Relaxed structures: AuIn

Superlattices of AuIn and AgIn were built with (010) interfaces. Each has n planes of Au and then n of Ag, and n was varied. Each stands free: its atoms and lattice relaxed, so the two kinds of layer share one in-plane lattice. The two pure crystals are given unstrained, in the same structure.

AuIn (Pnma), relaxed in r2SCAN:
{"group": "Pnma", "cell": {"a": 7.01, "b": 3.87, "c": 6.268}, "sites": [["Au", "4c", 0.0178, 0.25, 0.6757], ["In", "4c", 0.1834, 0.25, 0.0885]]}

AuIn (Pnma), relaxed in HSE06:
{"group": "Pnma", "cell": {"a": 7.009, "b": 3.848, "c": 6.312}, "sites": [["Au", "4c", 0.0173, 0.25, 0.673], ["In", "4c", 0.1812, 0.25, 0.0864]]}

AgAuIn2 (Pmc21), 1 + 1 superlattice, relaxed in PBEsol:
{"group": "Pmc2_1", "cell": {"a": 3.724, "b": 6.393, "c": 6.99}, "sites": [["Ag", "2a", 0, 0.0764, 0.9845], ["Au", "2b", 0.5, 0.4146, 0.0173], ["In", "2a", 0, 0.3383, 0.3192], ["In", "2b", 0.5, 0.177, 0.679]]}

AgAuIn2 (P21/c), 2 + 2 superlattice, relaxed in PBEsol:
{"group": "P2_1/c", "cell": {"a": 8.659, "b": 5.826, "c": 6.492, "beta": 90.03}, "sites": [["Ag", "4e", 0.3747, 0.1555, 0.532], ["Au", "4e", 0.1253, 0.6599, 0.965], ["In", "4e", 0.1232, 0.1219, 0.8324], ["In", "4e", 0.3736, 0.6228, 0.6635]]}

AgAuIn2 (P21/c), 2 + 2 superlattice, relaxed in HSE06:
{"group": "P2_1/c", "cell": {"a": 8.827, "b": 5.895, "c": 6.529, "beta": 90.04}, "sites": [["Ag", "4e", 0.3744, 0.1549, 0.5314], ["Au", "4e", 0.1245, 0.6587, 0.9666], ["In", "4e", 0.1216, 0.1213, 0.8341], ["In", "4e", 0.3713, 0.624, 0.6606]]}

AgIn (Pnma), relaxed in r2SCAN:
{"group": "Pnma", "cell": {"a": 6.242, "b": 4.587, "c": 5.838}, "sites": [["Ag", "4c", 0.0357, 0.25, 0.6466], ["In", "4c", 0.1456, 0.25, 0.1285]]}

AgIn (Pnma), relaxed in PBEsol:
{"group": "Pnma", "cell": {"a": 6.18, "b": 4.541, "c": 5.763}, "sites": [["Ag", "4c", 0.0383, 0.25, 0.648], ["In", "4c", 0.1509, 0.25, 0.1312]]}

AgIn (Pnma), relaxed in HSE06:
{"group": "Pnma", "cell": {"a": 6.174, "b": 4.671, "c": 5.868}, "sites": [["Ag", "4c", 0.0391, 0.25, 0.6443], ["In", "4c", 0.1417, 0.25, 0.1304]]}
